Computed properties of BaNiGe3 (I4mm)

BaNiGe3 was derived from BaPtGe3 (I4mm) by replacing Pt by Ni.

Method
VASP relaxed the cell in r2SCAN, with PBE PAW potentials (Ni, Ge_d, Ba_sv_GW), a 520 eV cutoff, Gaussian smearing of 0.1 eV. A copy was also relaxed with PBEsol (VASP), the machine-learned potential MACE-MPA-0 and SOGGA11 (VASP).

Computing times, on virtual CPUs of a shared Intel Xeon server
Method | k-points | One run
r2SCAN (VASP) | 9×9×9 | not given
r2SCAN (GPAW) | 9×9×9 | 4.5 min on 8 CPUs
PBEsol (VASP) | 9×9×9 | not given
SOGGA11 (VASP) | 9×9×9 | not given
MACE-MPA-0 | n/a | under 1 s on 1 CPU
PBEsol+DMFT (w2dynamics) | 10×10×10 | not given
One run is the wall time to compute the 5-atom cell from scratch, at fixed geometry with those k-points, plus any analysis of its bands, orbitals and charges, which differs between methods. DMFT's k-points and times are for primitive cells, which can have fewer atoms, and one run covers its bands and all the iterations of its loop.

The properties listed below are for a state with no moment on Ni. SOGGA11 is a GGA of the Minnesota family, which keeps the gradient expansion to second order and was otherwise fitted to molecules. The density of states is a broadened average over interpolated bands, and can be 20% or more from the value at the Fermi level itself.

Structure
The crystal is tetragonal (I4mm). Its primitive cell in POSCAR format:
BaNiGe3
1.0
-4.4666 0 0
0 4.4666 0
2.2333 -2.2333 -5.0719
Ge Ba Ni
3 1 1
Direct
0.4064 0.4064 0.8127
0.7489 0.2489 0.4977
0.2489 0.7489 0.4977
0.9997 0.9997 0.9993
0.652 0.652 0.3039

Stability
At 0 K, MACE-MPA-0 finds no imaginary vibration in a supercell of 40 atoms.

Properties
Property | r2SCAN | PBEsol | MACE-MPA-0 | SOGGA11
Formation energy (eV/atom) | −0.450 | −0.523 | −0.447 | −0.575
Volume per atom (Å³) | 20.24 | 19.64 | 20.92 | 21.13
Bulk modulus (GPa) | n/a | n/a | 67 | n/a
Density of states at E_F (states/eV per atom) | 0.36 | 0.36 | n/a | 0.41

It has no band gap in r2SCAN, and the states at the Fermi level are mainly Ni d and Ge p. Dynamical mean-field theory (PBEsol+DMFT in w2dynamics; U = 8.5 eV and J = 0.93 eV on Ni d) describes the paramagnet at 600 K. Such results depend on U and J. The paramagnet is a Fermi liquid. It has a mass enhancement of 1.1 and no large unscreened d moment.